Pb2HfTaO6 (Fm-3m)

This crystal was built from BaTiO3 (Pm-3m) by replacing Ba by Sr, then replacing 50% of the Ti by Ta in an ordered pattern, then replacing Sr by Pb, then replacing Ti by Hf.

Method
PBEsol: plane-wave DFT (VASP), gave the structure
MACE-MPA-0: machine-learned potential, relaxed for itself

Computing times, on virtual CPUs of a shared server
Method | k-points | One run
PBEsol (VASP) | 8×8×8 | 2.2 min on 1 CPU
revTPSS (VASP) | 8×8×8 | 8.9 min on 1 CPU
MACE-MPA-0 | n/a | under 1 s on 1 CPU
One run is the wall time to compute the 10-atom cell from scratch, at fixed geometry with those k-points, plus any analysis of its bands, orbitals and charges, which differs between methods.

The density of states is a broadened average over interpolated bands, and can be 20% or more from the value at the Fermi level itself.

Structure
The crystal is cubic (Fm-3m). Its primitive cell in JSON:
{"lattice_angstrom": [[4.0772, 0.0, 4.0772], [0.0, 4.0772, 4.0772], [0.0, -4.0772, 4.0772]], "species": ["O", "O", "O", "O", "O", "O", "Ta", "Hf", "Pb", "Pb"], "fractional": [[0.4915, 0.7542, 0.7542], [0.5085, 0.2458, 0.2458], [0.0, 0.2458, 0.7542], [0.0, 0.7542, 0.2458], [0.0, 0.2458, 0.2458], [0.0, 0.7542, 0.7542], [0.0, 0.0, 0.0], [0.0, 0.5, 0.5], [0.5, 0.25, 0.75], [0.5, 0.75, 0.25]]}

Properties
Property | PBEsol | MACE-MPA-0
Formation energy (eV/atom) | −2.379 | −2.467
Volume per atom (Å³) | 13.56 | 14.05
Bulk modulus (GPa) | n/a | 158
Density of states at E_F (states/eV per atom) | 0.45 | n/a

It has no band gap in PBEsol, and the states at the Fermi level are mainly Ta d and Pb p.

Stability
At 0 K, MACE-MPA-0 finds it unstable, with imaginary vibration at the zone centre (down to 91i cm⁻¹).